Relaxed structures: ZnSO4

In ZnSO4, every S atom was replaced by Se or Te. Each began in the structure of ZnSO4, and the atoms and the lattice relaxed within its symmetry.

ZnSO4 (Pnma), unstable to distortion according to a learned potential, relaxed in BLYP (SIESTA):
{"group": "Pnma", "cell": {"a": 8.776, "b": 6.841, "c": 4.853}, "sites": [["O", "4c", 0.1306, 0.25, 0.7772], ["O", "4c", 0.1431, 0.75, 0.9502], ["O", "8d", 0.1258, 0.0636, 0.3402], ["S", "4c", 0.1791, 0.25, 0.4741], ["Zn", "4a", 0, 0, 0]]}

ZnSeO4 (Pnma), relaxed in PBE (VASP):
{"group": "Pnma", "cell": {"a": 9.163, "b": 6.913, "c": 5.022}, "sites": [["O", "4c", 0.1216, 0.25, 0.7845], ["O", "4c", 0.1348, 0.75, 0.9368], ["O", "8d", 0.125, 0.0461, 0.32], ["Se", "4c", 0.1794, 0.25, 0.4666], ["Zn", "4a", 0, 0, 0]]}

ZnSeO4 (Pnma), relaxed in BLYP (SIESTA):
{"group": "Pnma", "cell": {"a": 9.332, "b": 6.904, "c": 5.029}, "sites": [["O", "4c", 0.1241, 0.25, 0.803], ["O", "4c", 0.1287, 0.75, 0.9204], ["O", "8d", 0.1268, 0.0343, 0.3284], ["Se", "4c", 0.1808, 0.25, 0.4702], ["Zn", "4a", 0, 0, 0]]}

ZnSeO4 (Pnma), held on the lattice of ZnSO4, relaxed in PBE (VASP):
{"group": "Pnma", "cell": {"a": 8.702, "b": 6.835, "c": 4.845}, "sites": [["O", "4c", 0.1265, 0.75, 0.9219], ["O", "4c", 0.1298, 0.25, 0.8064], ["O", "8d", 0.126, 0.0398, 0.3355], ["Se", "4c", 0.1812, 0.25, 0.4741], ["Zn", "4a", 0, 0, 0]]}
